Relaxed structures: NbMoN2

Biaxial strain was applied to NbMoN2 in the (10-10) plane. Positive strain is tensile. The atoms and the rest of the lattice relaxed, so that the only stress is the imposed one.

NbMoN2 (P-3m1), unstable to distortion according to a learned potential, relaxed in PBEsol (GPAW):
{"group": "P-3m1", "cell": {"a": 2.864, "c": 5.71}, "sites": [["Mo", "1b", 0, 0, 0.5], ["N", "2d", "1/3", "2/3", 0.7453], ["Nb", "1a", 0, 0, 0]]}

NbMoN2 (P-3m1), -1% biaxial strain in the (10-10) plane, relaxed in PBEsol (GPAW):
{"group": "C2/m", "cell": {"a": 4.999, "b": 2.835, "c": 5.653, "beta": 90.04}, "sites": [["Mo", "2c", 0, 0, 0.5], ["N", "4i", 0.169, 0.5, 0.7454], ["Nb", "2a", 0, 0, 0]]}

NbMoN2 (P-3m1), +1% biaxial strain in the (10-10) plane, relaxed in PBEsol (GPAW):
{"group": "C2/m", "cell": {"a": 4.925, "b": 2.892, "c": 5.767, "beta": 90.02}, "sites": [["Mo", "2c", 0, 0, 0.5], ["N", "4i", 0.1646, 0.5, 0.2548], ["Nb", "2a", 0, 0, 0]]}

NbMoN2 (P-3m1), +2% biaxial strain in the (10-10) plane, relaxed in PBEsol (GPAW):
{"group": "C2/m", "cell": {"a": 4.891, "b": 2.921, "c": 5.824, "beta": 90.05}, "sites": [["Mo", "2c", 0, 0, 0.5], ["N", "4i", 0.1627, 0.5, 0.255], ["Nb", "2a", 0, 0, 0]]}

NbMoN2 (P-3m1), +2% biaxial strain in the (10-10) plane, other dimensions held, relaxed in PBEsol (GPAW):
{"group": "C2/m", "cell": {"a": 4.96, "b": 2.921, "c": 5.824, "beta": 90.0}, "sites": [["Mo", "2c", 0, 0, 0.5], ["N", "4i", 0.1645, 0.5, 0.7452], ["Nb", "2a", 0, 0, 0]]}
